Ga3Al2As4Sb (Imm2)

The starting structure is that of GaAs (F-43m), with 1/5 of the As replaced by Sb and 2/5 of the Ga replaced by Al in one ordered arrangement.

The DFT code relaxed the cell in PBE, with the DFT code's soft PAW datasets, plane waves to 420 eV, Gaussian smearing of 0.02 eV. That geometry also served for the hybrid PBE0 and r2SCAN. A copy was also relaxed with the machine-learned potential PET-OMAD-S.

Computing times, on virtual CPUs of a shared Intel Xeon (Granite Rapids) server
Method | k-points | One run
PBE | 6×6×6 | 1.8 min on 2 CPUs
r2SCAN | 6×6×6 | 5.9 min on 1 CPU
PBE0 | 3×3×3 | 8.8 min on 1 CPU
PET-OMAD-S | n/a | under 1 s on 1 CPU
One run is the wall time to compute the 10-atom cell from scratch, at fixed geometry with those k-points, plus any analysis of its bands, orbitals and charges, which differs between methods.

The crystal is orthorhombic (Imm2). Its primitive cell in POSCAR format:
Ga3Al2As4Sb
1.0
0 -4.1309 0
-4.1343 0 0
2.0671 -2.0655 -14.5512
Al Ga As Sb
2 3 4 1
Direct
0.7937 0.2063 0.4126
0.197 0.803 0.606
0.0031 0.9969 0.9939
0.4058 0.5942 0.1883
0.6002 0.3998 0.7996
0.2453 0.2547 0.5095
0.649 0.851 0.702
0.0516 0.4484 0.8968
0.4544 0.0456 0.0911
0.8499 0.6501 0.3001

Property | Method and value
Band gap (eV) | PBE gives 0.37, PBE0 gives 1.79, r2SCAN gives 0.80
Formation energy (eV/atom) | PBE gives −0.334, PET-OMAD-S gives −0.293
Volume per atom (Å³) | PBE gives 24.85, PET-OMAD-S gives 23.92
Bulk modulus (GPa) | PBE gives 59, PET-OMAD-S gives 60
Harmonic-mean electron mass (m_e) | PBE gives 0.036, r2SCAN gives 0.068
Harmonic-mean hole mass (m_e) | PBE gives 0.09, r2SCAN gives 0.15
Shear modulus (GPa) | PBE gives 37, PET-OMAD-S gives 35
Highest TO phonon at Γ (cm⁻¹) | PBE gives 360, PET-OMAD-S gives 367

In PBE the gap is direct; the valence edge is mainly As p and Sb p; the conduction edge is mainly Ga s and As s.

At 0 K, PBE finds no imaginary vibration at the zone centre.